Computed properties of Pb2CoWO6 (C2/m)

The starting structure is Materials Project mp-20069.

r2SCAN: meta-GGA DFT (VASP), gave the structure
PBEsol: plane-wave DFT (VASP), relaxed for itself
PBEsol+SOC: plane-wave DFT (VASP), at the r2SCAN geometry
CHGNet 0.3.0: machine-learned potential, relaxed for itself

Computing times, on virtual CPUs of a shared Intel Xeon server
Method | k-points | One run
r2SCAN (VASP) | 7×7×7 | not given
r2SCAN (GPAW) | 7×7×7 | 27 min on 8 CPUs
PBEsol (VASP) | 7×7×7 | not given
PBEsol+SOC (VASP) | 7×7×7 | not given
TASK (VASP) | 7×7×7 | not given
MS2 (VASP) | 7×7×7 | not given
HSE06 (VASP) | 4×4×4 | not given
CHGNet 0.3.0 | n/a | under 1 s on 1 CPU
PBEsol+DMFT (w2dynamics) | 8×8×8 | not given
One run is the wall time to compute the 10-atom cell from scratch, at fixed geometry with those k-points, plus any analysis of its bands, orbitals and charges, which differs between methods. DMFT's k-points and times are for primitive cells, which can have fewer atoms, and one run covers its bands and all the iterations of its loop.

r2SCAN often misses the gap of magnetic compounds like this one. The density of states is a broadened average over interpolated bands, and can be 20% or more from the value at the Fermi level itself. The spins were started parallel, and another order may lie lower.

The crystal is monoclinic, C2/m (No. 12), with a = 9.639 Å, b = 5.665 Å, c = 5.733 Å, β = 126.1°. Its sites are O 4i (0.255, 0, 0.204), 8j (0.030, 0.259, 0.294); Co 2a (0, 0, 0); W 2d (0, 1/2, 1/2); Pb 4i (0.250, 0, 0.742).

At 0 K, CHGNet 0.3.0 finds a vibration that is very soft or unstable.

Property | Method and value
Formation energy (eV/atom) | r2SCAN gives −1.704, PBEsol gives −1.528
Spin moment per atom (μB) | r2SCAN gives 0.30, PBEsol gives 0.30, PBEsol+SOC gives 0.30
Volume per atom (Å³) | r2SCAN gives 12.64, PBEsol gives 12.38, CHGNet 0.3.0 gives 13.28
Bulk modulus (GPa) | CHGNet 0.3.0 gives 119
Density of states at E_F (states/eV per atom) | r2SCAN gives 0.34, PBEsol gives 0.48, PBEsol+SOC gives 0.47

It has no band gap in r2SCAN, and the states at the Fermi level are mainly Co d. Dynamical mean-field theory (PBEsol+DMFT in w2dynamics; U = 8.1 eV and J = 0.88 eV on Co d; a static U of 8 eV on O p) describes the paramagnet at 600 K. Such results depend on U and J, and a gap is typically 0.6 eV off. The paramagnet is an insulator, whose states are 83% Co d just below the gap and 8% just above. It has a gap of about 1.9 eV and unscreened d moments of up to 2.8 μB.